Computed properties of Sn2TiSiO8 (I-4m2)

Sn2TiSiO8 was modelled from HfSiO4 (I41/amd) by replacing 50% of the Si by Ti in an ordered pattern, then replacing Hf by Sn.

The geometry is from PBEsol (Quantum ESPRESSO, 60 Ry cutoff) under symmetry constraints. Single-point runs followed with G0W0@PBE (VASP). Values from PBE+U (VASP; U = 4.2 eV on Ti d) follow a separate relaxation.

Computing times, on virtual CPUs of a shared server
Method | k-points | One run
PBEsol (Quantum ESPRESSO) | 6×6×6 | 2.1 min on 6 CPUs
PBE+U (VASP) | 6×6×6 | not given
mBJ (VASP) | 6×6×6 | not given
HSE06 (VASP) | 3×3×3 | not given
G0W0@PBE (VASP) | 3×3×3 | not given
One run is the wall time to compute the 12-atom cell from scratch, at fixed geometry with those k-points, plus any analysis of its bands, orbitals and charges, which differs between methods.

A machine-learned potential finds that this structure, once disturbed, distorts and gains at least 7 meV per atom. The G0W0@PBE gap is rough, as its k-mesh is coarse.

data_Sn2TiSiO8
_symmetry_space_group_name_H-M 'I-4m2'
_symmetry_Int_Tables_number 119
_cell_length_a 6.562
_cell_length_b 6.562
_cell_length_c 6.329
_cell_angle_alpha 90
_cell_angle_beta 90
_cell_angle_gamma 90
loop_
_atom_site_label
_atom_site_fract_x
_atom_site_fract_y
_atom_site_fract_z
O1 0 0.1866 0.3255
O2 0.3033 0 0.053
Ti1 0.5 0 0.25
Si1 0 0 0.5
Sn1 0 0 0
Sn2 0 0.5 0.25

Property | Method and value
Band gap (eV) | PBEsol gives 2.16, G0W0@PBE gives 3.93, PBE+U gives 1.87
Formation energy (eV/atom) | PBEsol gives −2.178
Volume per atom (Å³) | PBEsol gives 11.36, PBE+U gives 11.82
Harmonic-mean electron mass (m_e) | PBEsol gives 0.432, PBE+U gives 0.383

In PBEsol the gap is direct; the valence edge is mainly O p. mBJ in the program VASP disagrees on the harmonic-mean electron mass, giving 0.604 m_e.

At 0 K, PBEsol in the program VASP finds no imaginary vibration at the zone centre, though the machine-learned potential SevenNet-l3i5 finds almost no stiffness against one strain.